Relaxed structures: Cr2IBr5

Biaxial strain was applied to a sheet of Cr2IBr5 in its plane. Positive strain is tensile. Only the atoms relaxed in the strained cells.

A sheet of Cr2IBr5, -2% biaxial strain in its plane, spin-polarized, relaxed in PBEsol:
8
Lattice="6.1971 0 0 -3.0985 5.4673 0 0 0 15.897" pbc="T T F"
I 1.118 4.23 6.339
Br 1.032 0.674 6.556
Br 4.131 2.319 6.556
Cr 5.209 0.607 7.973
Cr 2.111 2.386 7.973
Br 3.21 0.699 9.414
Br 0.111 2.293 9.414
Br 3.005 4.23 9.362

A sheet of Cr2IBr5, -1% biaxial strain in its plane, spin-polarized, relaxed in PBEsol:
8
Lattice="6.2603 0 0 -3.1301 5.5231 0 0 0 15.897" pbc="T T F"
I 1.138 4.273 6.353
Br 1.036 0.693 6.564
Br 4.166 2.33 6.564
Cr 5.263 0.614 7.972
Cr 2.133 2.409 7.972
Br 3.254 0.724 9.407
Br 0.123 2.3 9.407
Br 3.018 4.273 9.351

A sheet of Cr2IBr5, +1% biaxial strain in its plane, spin-polarized, relaxed in PBEsol:
8
Lattice="6.3868 0 0 -3.1934 5.6347 0 0 0 15.897" pbc="T T F"
I 1.182 4.36 6.377
Br 1.043 0.733 6.578
Br 4.236 2.351 6.578
Cr 5.37 0.629 7.97
Cr 2.176 2.456 7.97
Br 3.042 4.36 9.331
Br 3.341 0.773 9.393
Br 0.148 2.311 9.393

A sheet of Cr2IBr5, +2% biaxial strain in its plane, spin-polarized, relaxed in PBEsol:
8
Lattice="6.45 0 0 -3.225 5.6904 0 0 0 15.897" pbc="T T F"
I 1.206 4.403 6.388
Br 1.046 0.754 6.584
Br 4.271 2.361 6.584
Cr 5.423 0.636 7.969
Cr 2.198 2.479 7.969
Br 3.054 4.403 9.321
Br 3.384 0.797 9.386
Br 0.159 2.318 9.386
